Crystal record: Cu2CdGeS2Te2 (C2)

The starting structure is a calculated one from the Open Quantum Materials Database.

Our DFT code relaxed the cell in HSE06, with our DFT code's soft PAW datasets, plane waves to 420 eV, Gaussian smearing of 0.02 eV, and energies, forces and stresses corrected to twice the k-points along each axis by r2SCAN's change. A copy was also relaxed with r2SCAN (our DFT code) and the machine-learned potential MACE-MPA-0.

Computing times, on virtual CPUs of a shared AMD EPYC server
Method | k-points | One run
HSE06 (our DFT code) | 3×3×3 | 90 s on 1 CPU
r2SCAN (our DFT code) | 5×5×5 | 2.1 min on 1 CPU
r2SCAN+D3(BJ) (GPAW) | 5×5×5 | not given
DD-r2SCANH (VASP) | 3×3×3 | not given
MACE-MPA-0 | n/a | under 1 s on 1 CPU
One run is the wall time to compute the 8-atom cell from scratch, at fixed geometry with those k-points, plus any analysis of its bands, orbitals and charges, which differs between methods. One run of DD-r2SCANH (VASP) leaves out the run for its permittivity. Semilocal runs correct the energies, forces and stresses of HSE06 (our DFT code) for a coarse k-mesh, and a single run's time leaves them out.

Spin-orbit coupling is left out of the properties listed below, though the crystal holds Te. The formation energy's elemental references include the S8 molecule. The HSE06 k-mesh is coarse, which can put its gap about 0.05 eV off.

Band gap (eV): HSE06 gives 1.13, r2SCAN gives 0.41
Formation energy (eV/atom): HSE06 gives −0.396, r2SCAN gives −0.355, MACE-MPA-0 gives −0.291
Volume per atom (Å³): HSE06 gives 24.17, r2SCAN gives 23.90, MACE-MPA-0 gives 24.80
Bulk modulus (GPa): MACE-MPA-0 gives 49
Harmonic-mean electron mass (m_e): r2SCAN gives 0.083
Harmonic-mean hole mass (m_e): r2SCAN gives 0.21

In HSE06 the gap is direct. LDA in the program Quantum ESPRESSO disagrees on the band gap, giving 0.03 eV. PBEsol in our DFT code disagrees on the band gap, giving 0.11 eV.

At 0 K, HSE06 finds no imaginary vibration at the zone centre.

data_Cu2CdGeS2Te2
_symmetry_space_group_name_H-M 'C2'
_symmetry_Int_Tables_number 5
_cell_length_a 12.545
_cell_length_b 5.853
_cell_length_c 5.861
_cell_angle_alpha 90
_cell_angle_beta 116.03
_cell_angle_gamma 90
loop_
_atom_site_label
_atom_site_fract_x
_atom_site_fract_y
_atom_site_fract_z
S1 0.1266 0.2404 0.3957
Cu1 0.2499 0.4985 0.6964
Ge1 0 0.0366 0.5
Cd1 0 0.4812 0
Te1 0.3589 0.2801 0.1309